Relaxed structures: B2NP

A uniaxial stress strained B2NP along [010]. Positive strain is tensile. Indices refer to the conventional cell of the ordered crystal (Pmn21). The atoms and the rest of the lattice relaxed, so that the only stress is the imposed one.

B2NP (Pmn21), relaxed in PBEsol+D3 (SIESTA):
{"group": "Pmn2_1", "cell": {"a": 2.864, "b": 5.075, "c": 4.712}, "sites": [["B", "2a", 0, 0.0638, 0.5258], ["B", "2a", 0, 0.3585, 0.9736], ["N", "2a", 0, 0.0606, 0.8812], ["P", "2a", 0, 0.4239, 0.3695]]}

B2NP (Pmn21), -0.75% uniaxial strain along [010], relaxed in r2SCAN (VASP):
{"group": "Pmn2_1", "cell": {"a": 2.885, "b": 5.026, "c": 4.747}, "sites": [["B", "2a", 0, 0.0656, 0.5246], ["B", "2a", 0, 0.3642, 0.976], ["N", "2a", 0, 0.0638, 0.8812], ["P", "2a", 0, 0.4238, 0.3682]]}

B2NP (Pmn21), -0.75% uniaxial strain along [010], relaxed in PBEsol (VASP):
{"group": "Pmn2_1", "cell": {"a": 2.869, "b": 5.026, "c": 4.721}, "sites": [["B", "2a", 0, 0.0645, 0.5256], ["B", "2a", 0, 0.3607, 0.9746], ["N", "2a", 0, 0.0615, 0.8812], ["P", "2a", 0, 0.4241, 0.3687]]}

B2NP (Pmn21), -0.75% uniaxial strain along [010], relaxed in PBEsol+D3 (SIESTA):
{"group": "Pmn2_1", "cell": {"a": 2.869, "b": 5.037, "c": 4.716}, "sites": [["B", "2a", 0, 0.0638, 0.5259], ["B", "2a", 0, 0.3587, 0.9738], ["N", "2a", 0, 0.06, 0.881], ["P", "2a", 0, 0.4241, 0.3693]]}

B2NP (Pmn21), -1.5% uniaxial strain along [010], relaxed in r2SCAN (VASP):
{"group": "Pmn2_1", "cell": {"a": 2.889, "b": 4.988, "c": 4.75}, "sites": [["B", "2a", 0, 0.0658, 0.5248], ["B", "2a", 0, 0.3643, 0.9762], ["N", "2a", 0, 0.0631, 0.8811], ["P", "2a", 0, 0.424, 0.368]]}

B2NP (Pmn21), -1.5% uniaxial strain along [010], relaxed in PBEsol (VASP):
{"group": "Pmn2_1", "cell": {"a": 2.873, "b": 4.988, "c": 4.724}, "sites": [["B", "2a", 0, 0.0646, 0.5257], ["B", "2a", 0, 0.3609, 0.9748], ["N", "2a", 0, 0.0609, 0.881], ["P", "2a", 0, 0.4244, 0.3685]]}

B2NP (Pmn21), -1.5% uniaxial strain along [010], relaxed in PBEsol+D3 (SIESTA):
{"group": "Pmn2_1", "cell": {"a": 2.873, "b": 4.999, "c": 4.719}, "sites": [["B", "2a", 0, 0.0639, 0.5261], ["B", "2a", 0, 0.3589, 0.9741], ["N", "2a", 0, 0.0593, 0.8808], ["P", "2a", 0, 0.4244, 0.3691]]}

B2NP (Pmn21), -2.25% uniaxial strain along [010], relaxed in r2SCAN (VASP):
{"group": "Pmn2_1", "cell": {"a": 2.894, "b": 4.95, "c": 4.753}, "sites": [["B", "2a", 0, 0.0659, 0.5249], ["B", "2a", 0, 0.3644, 0.9764], ["N", "2a", 0, 0.0625, 0.8809], ["P", "2a", 0, 0.4243, 0.3678]]}

B2NP (Pmn21), -2.25% uniaxial strain along [010], relaxed in PBEsol (VASP):
{"group": "Pmn2_1", "cell": {"a": 2.879, "b": 4.95, "c": 4.728}, "sites": [["B", "2a", 0, 0.0646, 0.5259], ["B", "2a", 0, 0.3611, 0.975], ["N", "2a", 0, 0.0602, 0.8808], ["P", "2a", 0, 0.4246, 0.3682]]}

B2NP (Pmn21), -2.25% uniaxial strain along [010], relaxed in PBEsol+D3 (SIESTA):
{"group": "Pmn2_1", "cell": {"a": 2.879, "b": 4.961, "c": 4.723}, "sites": [["B", "2a", 0, 0.0639, 0.5263], ["B", "2a", 0, 0.3591, 0.9743], ["N", "2a", 0, 0.0586, 0.8806], ["P", "2a", 0, 0.4247, 0.3688]]}

B2NP (Pmn21), -2.25% uniaxial strain along [010], other dimensions held, relaxed in r2SCAN (VASP):
{"group": "Pmn2_1", "cell": {"a": 2.881, "b": 4.95, "c": 4.744}, "sites": [["B", "2a", 0, 0.0657, 0.5247], ["B", "2a", 0, 0.364, 0.9764], ["N", "2a", 0, 0.0623, 0.8809], ["P", "2a", 0, 0.4243, 0.3679]]}

B2NP (Pmn21), -2.25% uniaxial strain along [010], other dimensions held, relaxed in PBEsol (VASP):
{"group": "Pmn2_1", "cell": {"a": 2.864, "b": 4.95, "c": 4.717}, "sites": [["B", "2a", 0, 0.0646, 0.5257], ["B", "2a", 0, 0.3605, 0.9751], ["N", "2a", 0, 0.0599, 0.8808], ["P", "2a", 0, 0.4246, 0.3684]]}

B2NP (Pmn21), -2.25% uniaxial strain along [010], other dimensions held, relaxed in PBEsol+D3 (SIESTA):
{"group": "Pmn2_1", "cell": {"a": 2.864, "b": 4.961, "c": 4.712}, "sites": [["B", "2a", 0, 0.0639, 0.5261], ["B", "2a", 0, 0.3586, 0.9744], ["N", "2a", 0, 0.0583, 0.8806], ["P", "2a", 0, 0.4246, 0.3689]]}
